Orthorhombic NaBiSSe from first principles

The starting structure is that of PbSe (Pnma), with Pb replaced by equal parts of Na and Bi and half of the Se replaced by S in one ordered arrangement.

The geometry is from PBE (Quantum ESPRESSO, 45 Ry cutoff) under symmetry constraints. Single-point runs followed with the hybrid PBE0@PBE (GPAW). Values from the machine-learned potential SevenNet-0 follow a separate relaxation.

Computing times, on virtual CPUs of a shared server
Method | k-points | One run
PBE (Quantum ESPRESSO) | 6×2×7 | 98 s on 6 CPUs
PBE0@PBE (GPAW) | 4×1×4 | not given
SevenNet-0 | n/a | under 1 s on 1 CPU
One run is the wall time to compute the 8-atom cell from scratch, at fixed geometry with those k-points, plus any analysis of its bands, orbitals and charges, which differs between methods.

The PBE0@PBE k-mesh misses a band edge, which was reached by a step of 0.50 eV along the PBE bands. Spin-orbit coupling is left out of the properties listed below, though the crystal holds Bi. The formation energy's elemental references include the S8 molecule. In PBE, the conduction edge lies off the points of symmetry and was only roughly located, which at times puts the electron mass 10% or more off.

The crystal is orthorhombic, Pmn21 (No. 31), with a = 4.307 Å, b = 12.031 Å, c = 3.900 Å. Its sites are Na 2a (0, 0.9036, 0.995); S 2a (0, 0.5925, 0.460); Se 2a (0, 0.1559, 0.998); Bi 2a (0, 0.3478, 0.548). Na has 5 Se at 2.98 to 3.04 Å; Bi has 5 S at 2.78 to 3.23 and 2 Se at 2.90 to 3.15 Å.

Band gap (eV): PBE gives 0.92, PBE0@PBE gives 2.23
Formation energy (eV/atom): PBE gives −0.581, SevenNet-0 gives −0.615
Volume per atom (Å³): PBE gives 25.26, SevenNet-0 gives 25.32
Bulk modulus (GPa): SevenNet-0 gives 34
Harmonic-mean electron mass (m_e): PBE gives 0.316

In PBE the gap is indirect; the valence edge is mainly Se p and S p; the conduction edge is mainly Bi p.

At 0 K, SevenNet-0 finds no imaginary vibration in a supercell of 32 atoms.